Relaxed structures: NiAl

Films of NiAl with (10-10) faces were cut to different thicknesses. Each has the bulk's composition, and bare surfaces. Indices refer to the conventional cell of the ordered crystal (R-3m). On the cubic axes of the simpler crystal in which Al and Ni aren't told apart, (10-10) is of the type {211}. The in-plane lattice was held at the bulk's, and all atoms relaxed.

The (10-10) surface of NiAl (R-3m), 7.1 Å film, relaxed in PBE:
18
Lattice="11.7081 0 0 0 2.7313 0 0 0 19.3077" pbc="T T F"
Ni 3.153 1.366 6.937
Al 5.059 0 7.015
Al 0.692 1.366 7.073
Al 8.437 1.366 7.359
Ni 10.427 0 7.476
Ni 2.161 0 8.641
Ni 6.274 1.366 8.555
Al 11.677 0 9.529
Al 3.903 1.366 9.654
Ni 9.757 1.366 9.654
Al 7.837 0 9.779
Ni 5.645 0 10.666
Ni 1.531 1.366 10.753
Ni 9.086 0 11.832
Al 11.077 1.366 11.949
Al 7.113 1.366 12.234
Al 2.746 0 12.293
Ni 4.652 1.366 12.371

The (10-10) surface of NiAl (R-3m), 8.7 Å film, relaxed in PBE:
22
Lattice="11.7081 0 0 0 2.7313 0 0 0 20.8847" pbc="T T F"
Al 4.879 0 6.812
Al 8.515 1.366 6.849
Ni 10.435 0 7.265
Ni 2.953 1.366 7.265
Al 0.618 1.366 7.928
Ni 6.427 1.366 8.134
Al 4.228 1.366 9.24
Al 8.085 0 9.306
Ni 10.055 1.366 9.312
Ni 2.2 0 9.38
Al 0 0 10.442
Ni 5.854 0 10.442
Ni 9.508 0 11.505
Al 3.623 0 11.579
Ni 1.653 1.366 11.573
Al 7.48 1.366 11.644
Ni 5.281 1.366 12.75
Al 11.09 1.366 12.957
Ni 1.274 0 13.619
Ni 8.755 1.366 13.619
Al 3.193 1.366 14.036
Al 6.829 0 14.073
